Relaxed structures: Ru3Co2

Films of Ru3Co2 with (10-10) faces were cut to different thicknesses. Each has the bulk's composition, and bare surfaces. The in-plane lattice was held at the bulk's, and all atoms relaxed.

Ru3Co2 (P-3m1), spin-polarized, relaxed in PBEsol:
{"group": "P-3m1", "cell": {"a": 2.633, "c": 20.355}, "sites": [["Co", "2d", "1/3", "2/3", 0.7571], ["Co", "2d", "1/3", "2/3", 0.9536], ["Ru", "2d", "1/3", "2/3", 0.1447], ["Ru", "2d", "1/3", "2/3", 0.3422], ["Ru", "2d", "1/3", "2/3", 0.5528]]}

The (10-10) surface of Ru3Co2 (P-3m1), 4.6 Å film, spin-polarized, relaxed in PBEsol:
20
Lattice="2.6329 0 0 0 20.355 0 0 0 16.0404" pbc="T T F"
Ru 1.316 9.134 6.578
Ru 1.316 13.363 6.627
Ru 1.316 17.362 6.646
Co 1.316 0.928 6.742
Co 1.316 4.987 6.703
Ru 0 2.971 7.245
Ru 0 7.027 7.216
Ru 0 11.26 7.241
Co 0 15.364 7.301
Co 0 19.391 7.279
Co 0 4.991 8.74
Co 0 0.964 8.761
Ru 0 9.095 8.8
Ru 0 13.328 8.825
Ru 0 17.384 8.796
Co 1.316 15.368 9.338
Co 1.316 19.427 9.298
Ru 1.316 2.993 9.395
Ru 1.316 6.992 9.414
Ru 1.316 11.221 9.462

The (10-10) surface of Ru3Co2 (P-3m1), 6.8 Å film, spin-polarized, relaxed in PBEsol:
30
Lattice="2.6329 0 0 0 20.355 0 0 0 18.3206" pbc="T T F"
Ru 1.316 9.182 6.527
Ru 1.316 13.434 6.62
Co 1.316 4.99 6.707
Ru 1.316 17.347 6.653
Co 1.316 0.866 6.771
Ru 0 2.939 7.197
Ru 0 7.044 7.167
Ru 0 11.31 7.22
Co 0 15.389 7.398
Co 0 19.341 7.383
Co 0 4.999 8.736
Co 0 0.946 8.806
Ru 0 9.132 8.757
Ru 0 13.339 8.862
Ru 0 17.365 8.876
Ru 1.316 2.99 9.445
Ru 1.316 7.016 9.458
Co 1.316 19.409 9.514
Ru 1.316 11.223 9.564
Co 1.316 15.356 9.584
Co 1.316 1.014 10.938
Co 1.316 4.965 10.923
Ru 1.316 9.045 11.1
Ru 1.316 17.416 11.123
Ru 1.316 13.311 11.154
Co 0 19.489 11.549
Co 0 15.365 11.613
Ru 0 3.008 11.667
Ru 0 6.921 11.701
Ru 0 11.173 11.794

The (10-10) surface of Ru3Co2 (P-3m1), 9.1 Å film, spin-polarized, relaxed in PBEsol:
40
Lattice="2.6329 0 0 0 20.355 0 0 0 20.6009" pbc="T T F"
Ru 1.316 9.172 6.483
Ru 1.316 13.438 6.571
Ru 1.316 17.379 6.63
Co 1.316 4.978 6.749
Co 1.316 0.858 6.813
Ru 0 2.924 7.244
Ru 0 7.037 7.186
Ru 0 11.305 7.187
Co 0 15.406 7.381
Co 0 19.353 7.443
Ru 0 9.143 8.702
Co 0 4.999 8.785
Ru 0 13.359 8.79
Ru 0 17.357 8.846
Co 0 0.932 8.864
Ru 1.316 2.985 9.468
Ru 1.316 7.039 9.458
Ru 1.316 11.244 9.513
Co 1.316 15.357 9.593
Co 1.316 19.373 9.573
Co 1.316 0.982 11.027
Co 1.316 4.998 11.008
Ru 1.316 9.111 11.088
Ru 1.316 13.316 11.142
Ru 1.316 17.37 11.133
Co 0 19.423 11.736
Ru 0 2.998 11.755
Ru 0 6.996 11.811
Co 0 15.356 11.816
Ru 0 11.212 11.899
Co 0 1.002 13.158
Co 0 4.949 13.22
Ru 0 9.05 13.414
Ru 0 13.318 13.415
Ru 0 17.431 13.357
Co 1.316 19.497 13.788
Co 1.316 15.377 13.852
Ru 1.316 2.976 13.971
Ru 1.316 6.917 14.03
Ru 1.316 11.183 14.118
